Relaxed structures: InGa2Se3

One point defect at a time was put into InGa2Se3: Ga vacancy (site 1 of 4); In vacancy (site 2 of 2). The perfect cell has 36 atoms. Its lattice was held, and the atoms relaxed.

A neutral Ga vacancy (site 1 of 4) in InGa2Se3 (P3m1), 36-atom cell, spin-polarized, relaxed in PBE+D3(BJ) (GPAW):
{"group": "P31m", "cell": {"a": 6.684, "c": 24.172}, "sites": [["Ga", "1a", 0, 0, 0.9942], ["Ga", "2b", "1/3", "2/3", 0.0467], ["Ga", "2b", "1/3", "2/3", 0.9423], ["Ga", "3c", 0, 0.6661, 0.6256], ["Ga", "3c", 0, 0.6664, 0.7276], ["In", "3c", 0, 0.3332, 0.3828], ["In", "3c", 0, 0.3333, 0.2675], ["Se", "1a", 0, 0, 0.5781], ["Se", "1a", 0, 0, 0.7749], ["Se", "2b", "1/3", "2/3", 0.5777], ["Se", "2b", "1/3", "2/3", 0.7755], ["Se", "3c", 0, 0.2978, 0.9121], ["Se", "3c", 0, 0.2983, 0.0769], ["Se", "3c", 0, 0.6664, 0.2101], ["Se", "3c", 0, 0.6665, 0.4402]]}

A neutral In vacancy (site 2 of 2) in InGa2Se3 (P3m1), 36-atom cell, relaxed in PBE+D3(BJ) (GPAW):
35
Lattice="5.7884 3.3419 0 -5.7884 3.3419 0 0 0 24.1719" pbc="T T T"
Ga -1.986 3.384 1.205
Ga 1.861 3.377 1.224
Ga 5.72 3.362 1.205
Se 1.853 1.135 2.354
Se -1.99 1.163 2.354
Se -0.062 4.487 2.38
Se 3.647 2.346 5.149
Se -0.342 2.889 6.353
Se 1.182 5.529 6.353
In 1.837 1.369 6.682
In 3.588 4.401 6.682
In 0.231 4.318 8.749
In -3.611 4.344 9.434
In 4.076 4.29 9.434
Se 0.208 2.284 10.561
Se -1.482 5.307 10.566
Se 1.981 5.354 10.561
Se -1.881 3.307 13.749
Se 0.05 6.652 13.749
Se 1.985 3.305 13.755
Ga 0.049 2.194 14.902
Ga -1.877 5.535 14.906
Ga 1.98 5.537 14.902
Ga 0.041 2.2 17.365
Ga -1.885 5.54 17.368
Ga 1.97 5.541 17.365
Se -1.89 3.312 18.518
Se 1.971 3.313 18.515
Se 0.041 6.657 18.518
Se 1.865 1.147 21.772
Se -0.054 4.482 21.758
Se 3.794 4.489 21.772
Ga -1.987 3.382 22.915
Ga 1.869 3.372 22.929
Ga 5.721 3.365 22.915
